Relaxed structures: Pt2Ni

Films of Pt2Ni with (0001) faces were cut to different thicknesses. Each has the bulk's composition, and bare surfaces. Indices refer to the conventional cell of the ordered crystal (P-3m1). On the cubic axes of the simpler crystal in which Ni and Pt aren't told apart, (0001) is of the type {111}. The in-plane lattice was held at the bulk's, and all atoms relaxed.

Pt2Ni (P-3m1), spin-polarized, relaxed in PBEsol (Quantum ESPRESSO):
{"group": "P-3m1", "cell": {"a": 2.709, "c": 6.465}, "sites": [["Ni", "1a", 0, 0, 0], ["Pt", "2d", "1/3", "2/3", 0.3169]]}

The (0001) surface of Pt2Ni (P-3m1), 6.5 Å film, spin-polarized, relaxed in PBEsol (Quantum ESPRESSO):
3
Lattice="2.7087 0 0 -1.3544 2.3458 0 0 0 17.0986" pbc="T T F"
Pt 1.354 0.782 6.507
Ni 0 0 8.549
Pt 0 1.564 10.591

The (0001) surface of Pt2Ni (P-3m1), 12.9 Å film, spin-polarized, relaxed in PBEsol (Quantum ESPRESSO):
6
Lattice="2.7087 0 0 -1.3544 2.3458 0 0 0 23.5667" pbc="T T F"
Pt 1.354 0.782 6.506
Ni 0 0 8.555
Pt 0 1.564 10.598
Pt 1.354 0.782 12.969
Ni 0 0 15.012
Pt 0 1.564 17.061

The (0001) surface of Pt2Ni (P-3m1), 19.4 Å film, spin-polarized, relaxed in PBEsol (Quantum ESPRESSO):
9
Lattice="2.7087 0 0 -1.3544 2.3458 0 0 0 30.0348" pbc="T T F"
Pt 1.354 0.782 6.503
Ni 0 0 8.553
Pt 0 1.564 10.594
Pt 1.354 0.782 12.964
Ni 0 0 15.017
Pt 0 1.564 17.071
Pt 1.354 0.782 19.44
Ni 0 0 21.482
Pt 0 1.564 23.531
